Hexagonal TiRhP from first principles

This crystal was derived from TaRhP (P-62m) by replacing Ta by Ti.

The geometry is from r2SCAN (our DFT code, 500 eV cutoff) under symmetry constraints. Single-point runs followed with the hybrid HSE06 (our DFT code). Values from PBEsol (our DFT code) and the machine-learned potential MACE-MPA-0 follow a separate relaxation.

Computing times, on virtual CPUs of a shared Intel Xeon server
Method | k-points | One run
r2SCAN (our DFT code) | 6×6×9 | 60 s on 1 CPU
PBEsol (our DFT code) | 6×6×9 | 51 s on 1 CPU
revTPSS (VASP) | 6×6×9 | not given
HSE06 (our DFT code) | 6×6×9 | 1.9 min on 6 CPUs
MACE-MPA-0 | n/a | under 1 s on 1 CPU
PBEsol+DMFT (w2dynamics) | 12×8×8 | not given
One run is the wall time to compute the 9-atom cell from scratch, at fixed geometry with those k-points, plus any analysis of its bands, orbitals and charges, which differs between methods. DMFT's k-points and times are for primitive cells, which can have fewer atoms, and one run covers its bands and all the iterations of its loop.

The formation energy's elemental references include orthorhombic P. HSE06 tends to make a metal's bands too wide and its moments too large, so a GGA is often nearer to measurement. The density of states is a broadened average over interpolated bands, and can be 20% or more from the value at the Fermi level itself.

The crystal is hexagonal (P-62m). Its primitive cell in POSCAR format:
TiRhP
1.0
6.2495 0 0
-3.1247 5.4122 0
0 0 3.6551
P Rh Ti
3 3 3
Direct
0 0 0
0.6667 0.3333 0.5
0.3333 0.6667 0.5
0 0.26 0.5
0.26 0 0.5
0.74 0.74 0.5
0 0.5899 0
0.5899 0 0
0.4101 0.4101 0

Property | Method and value
Formation energy (eV/atom) | r2SCAN gives −1.201, PBEsol gives −1.207, MACE-MPA-0 gives −1.099
Volume per atom (Å³) | r2SCAN gives 13.74, PBEsol gives 13.48, MACE-MPA-0 gives 13.80
Bulk modulus (GPa) | PBEsol gives 225, MACE-MPA-0 gives 175
Density of states at E_F (states/eV per atom) | r2SCAN gives 0.50, HSE06 gives 0.32, PBEsol gives 0.55
Shear modulus (GPa) | PBEsol gives 107, MACE-MPA-0 gives 74
Debye temperature from elasticity (K) | PBEsol gives 529, MACE-MPA-0 gives 442
Highest phonon at Γ (cm⁻¹) | PBEsol gives 395, MACE-MPA-0 gives 324

It has no band gap in r2SCAN, and the states at the Fermi level are mainly Ti d and Rh d. It has none in HSE06 either. Dynamical mean-field theory (PBEsol+DMFT in w2dynamics; U = 4.5 eV and J = 0.67 eV on Rh d; U = 3.7 eV and J = 0.57 eV on Ti d; a static U of 2 eV on P p) describes the paramagnet at 600 K. Such results depend on U and J, and some true Mott insulators stay metals. The paramagnet is a Fermi liquid. It has a mass enhancement of 1.1 and no large unscreened d moment.

At 0 K, r2SCAN finds no imaginary vibration in a supercell of 144 atoms.